Relaxed structures: VTe2

Shear strain was applied to VTe2 between [1-100] and [11-20]. The strain is the decrease of the right angle between them, in hundredths of a radian. Only the atoms relaxed in the strained cells.

VTe2 (P-3m1), +2.25% shear strain between [1-100] and [11-20], spin-polarized, relaxed in r2SCAN+D3(BJ) (our DFT code):
{"group": "P-1", "cell": {"a": 3.662, "b": 3.698, "c": 6.49, "alpha": 90.0, "beta": 90.0, "gamma": 119.03}, "sites": [["Te", "2i", 0.3328, 0.6652, 0.7435], ["V", "1a", 0, 0, 0]]}

VTe2 (P-3m1), +2.25% shear strain between [1-100] and [11-20], spin-polarized, relaxed in rVV10 (our DFT code):
{"group": "P-1", "cell": {"a": 3.715, "b": 3.751, "c": 6.542, "alpha": 90.0, "beta": 90.0, "gamma": 119.03}, "sites": [["Te", "2i", 0.3335, 0.6643, 0.7431], ["V", "1a", 0, 0, 0]]}

VTe2 (P-3m1), +2.25% shear strain between [1-100] and [11-20], spin-polarized, relaxed in HSE06+D3(BJ) (our DFT code):
{"group": "P-1", "cell": {"a": 3.587, "b": 3.622, "c": 6.296, "alpha": 90.0, "beta": 90.0, "gamma": 119.03}, "sites": [["Te", "2i", 0.3309, 0.6671, 0.7337], ["V", "1a", 0, 0, 0]]}

VTe2 (P-3m1), +4.5% shear strain between [1-100] and [11-20], spin-polarized, relaxed in r2SCAN+D3(BJ) (our DFT code):
{"group": "P-1", "cell": {"a": 3.626, "b": 3.699, "c": 6.49, "alpha": 90.0, "beta": 90.0, "gamma": 118.05}, "sites": [["Te", "2i", 0.3331, 0.6628, 0.7435], ["V", "1a", 0, 0, 0]]}

VTe2 (P-3m1), +4.5% shear strain between [1-100] and [11-20], spin-polarized, relaxed in rVV10 (our DFT code):
{"group": "P-1", "cell": {"a": 3.678, "b": 3.752, "c": 6.542, "alpha": 90.0, "beta": 90.0, "gamma": 118.05}, "sites": [["Te", "2i", 0.3338, 0.662, 0.7431], ["V", "1a", 0, 0, 0]]}

VTe2 (P-3m1), +4.5% shear strain between [1-100] and [11-20], spin-polarized, relaxed in HSE06+D3(BJ) (our DFT code):
{"group": "P-1", "cell": {"a": 3.551, "b": 3.623, "c": 6.296, "alpha": 90.0, "beta": 90.0, "gamma": 118.05}, "sites": [["Te", "2i", 0.3314, 0.6648, 0.7338], ["V", "1a", 0, 0, 0]]}

VTe2 (P-3m1), +6.75% shear strain between [1-100] and [11-20], spin-polarized, relaxed in r2SCAN+D3(BJ) (our DFT code):
{"group": "P-1", "cell": {"a": 3.59, "b": 3.7, "c": 6.49, "alpha": 90.0, "beta": 90.0, "gamma": 117.07}, "sites": [["Te", "2i", 0.3334, 0.6604, 0.7434], ["V", "1a", 0, 0, 0]]}

VTe2 (P-3m1), +6.75% shear strain between [1-100] and [11-20], spin-polarized, relaxed in rVV10 (our DFT code):
{"group": "P-1", "cell": {"a": 3.642, "b": 3.753, "c": 6.542, "alpha": 90.0, "beta": 90.0, "gamma": 117.07}, "sites": [["Te", "2i", 0.3341, 0.6597, 0.7431], ["V", "1a", 0, 0, 0]]}

VTe2 (P-3m1), +6.75% shear strain between [1-100] and [11-20], spin-polarized, relaxed in HSE06+D3(BJ) (our DFT code):
{"group": "P-1", "cell": {"a": 3.516, "b": 3.624, "c": 6.296, "alpha": 90.0, "beta": 90.0, "gamma": 117.07}, "sites": [["Te", "2i", 0.3318, 0.6624, 0.7337], ["V", "1a", 0, 0, 0]]}

VTe2 (P-3m1), +6.75% shear strain between [1-100] and [11-20], spin-polarized, relaxed in LDA (CP2K):
{"group": "P-1", "cell": {"a": 3.468, "b": 3.574, "c": 6.452, "alpha": 90.0, "beta": 90.0, "gamma": 117.07}, "sites": [["Te", "2i", 0.3339, 0.6591, 0.74], ["V", "1a", 0, 0, 0]]}
